Relaxed structures: Fe6PtPd5

A uniaxial stress strained Fe6PtPd5 along [100]. Positive strain is tensile. The atoms and the rest of the lattice relaxed, so that the only stress is the imposed one.

Fe6PtPd5 (P4/mmm), -0.8% uniaxial strain along [100], spin-polarized, relaxed in PBE (VASP):
{"group": "Pmmm", "cell": {"a": 2.686, "b": 2.709, "c": 22.74}, "sites": [["Fe", "2q", 0, 0, 0.0833], ["Fe", "2q", 0, 0, 0.2498], ["Fe", "2q", 0, 0, 0.4166], ["Pd", "1f", 0.5, 0.5, 0], ["Pd", "2t", 0.5, 0.5, 0.1665], ["Pd", "2t", 0.5, 0.5, 0.3328], ["Pt", "1h", 0.5, 0.5, 0.5]]}

Fe6PtPd5 (P4/mmm), -1.6% uniaxial strain along [100], spin-polarized, relaxed in PBE (VASP):
{"group": "Pmmm", "cell": {"a": 2.665, "b": 2.709, "c": 22.824}, "sites": [["Fe", "2q", 0, 0, 0.0833], ["Fe", "2q", 0, 0, 0.2498], ["Fe", "2q", 0, 0, 0.4166], ["Pd", "1f", 0.5, 0.5, 0], ["Pd", "2t", 0.5, 0.5, 0.1665], ["Pd", "2t", 0.5, 0.5, 0.3329], ["Pt", "1h", 0.5, 0.5, 0.5]]}

Fe6PtPd5 (P4/mmm), -2.4% uniaxial strain along [100], spin-polarized, relaxed in PBE (VASP):
{"group": "Pmmm", "cell": {"a": 2.643, "b": 2.71, "c": 22.906}, "sites": [["Fe", "2q", 0, 0, 0.0833], ["Fe", "2q", 0, 0, 0.2498], ["Fe", "2q", 0, 0, 0.4166], ["Pd", "1f", 0.5, 0.5, 0], ["Pd", "2t", 0.5, 0.5, 0.1665], ["Pd", "2t", 0.5, 0.5, 0.3329], ["Pt", "1h", 0.5, 0.5, 0.5]]}

Fe6PtPd5 (P4/mmm), -2.4% uniaxial strain along [100], other dimensions held, spin-polarized, relaxed in PBE (VASP):
{"group": "Pmmm", "cell": {"a": 2.643, "b": 2.708, "c": 22.658}, "sites": [["Fe", "2q", 0, 0, 0.0832], ["Fe", "2q", 0, 0, 0.2497], ["Fe", "2q", 0, 0, 0.4165], ["Pd", "1f", 0.5, 0.5, 0], ["Pd", "2t", 0.5, 0.5, 0.1665], ["Pd", "2t", 0.5, 0.5, 0.3328], ["Pt", "1h", 0.5, 0.5, 0.5]]}
